Monoclinic Pd8SbP2 from first principles

The starting structure is a calculated one from the Alexandria database (agm003536129).

The geometry is from r2SCAN (our DFT code, 500 eV cutoff) under symmetry constraints. Single-point runs followed with the hybrid HSE06 (our DFT code). Values from PBEsol (our DFT code) and the machine-learned potential PET-OMAD-S follow a separate relaxation.

Computing times, on virtual CPUs of a shared Intel Xeon server
Method | k-points | One run
r2SCAN (our DFT code) | 6×6×8 | 2.8 min on 2 CPUs
r2SCAN (VASP) | 6×6×8 | not given
PBEsol (our DFT code) | 6×6×8 | 2.9 min on 1 CPU
v2-sregTM (VASP) | 6×6×8 | not given
r2SCAN+SOC (our DFT code) | 6×6×8 | 3.6 min on 4 CPUs
HSE06 (our DFT code) | 6×6×8 | 3.1 min on 12 CPUs
HSEsol (our DFT code) | 6×6×8 | 2.9 min on 12 CPUs
PET-OMAD-S | n/a | under 1 s on 1 CPU
One run is the wall time to compute the 11-atom cell from scratch, at fixed geometry with those k-points, plus any analysis of its bands, orbitals and charges, which differs between methods.

The formation energy's elemental references include orthorhombic P. HSE06 tends to make a metal's bands too wide and its moments too large, so a GGA is often nearer to measurement. The density of states is a broadened average over interpolated bands, and can be 20% or more from the value at the Fermi level itself.

data_Pd8SbP2
_symmetry_space_group_name_H-M 'C2/m'
_symmetry_Int_Tables_number 12
_cell_length_a 7.371
_cell_length_b 10.82
_cell_length_c 4.388
_cell_angle_alpha 90
_cell_angle_beta 104.81
_cell_angle_gamma 90
loop_
_atom_site_label
_atom_site_fract_x
_atom_site_fract_y
_atom_site_fract_z
P1 0 0.3231 0.5
Pd1 0 0.2472 0
Pd2 0.3811 0 0.1882
Pd3 0.1964 0.1323 0.5933
Sb1 0 0 0

Formation energy (eV/atom): r2SCAN gives −0.493, PBEsol gives −0.512, PET-OMAD-S gives −0.512
Volume per atom (Å³): r2SCAN gives 15.38, PBEsol gives 15.02, PET-OMAD-S gives 15.03
Bulk modulus (GPa): PBEsol gives 181, PET-OMAD-S gives 166
Density of states within 0.4 eV of E_F (states/eV per atom): r2SCAN gives 0.37, HSE06 gives 0.29, PBEsol gives 0.38
Shear modulus (GPa): PBEsol gives 40, PET-OMAD-S gives 34
Debye temperature from elasticity (K): PBEsol gives 269, PET-OMAD-S gives 248

It has no band gap in r2SCAN. It has none in HSE06 or HSEsol either.

At 0 K, PBEsol finds no imaginary vibration at the zone centre.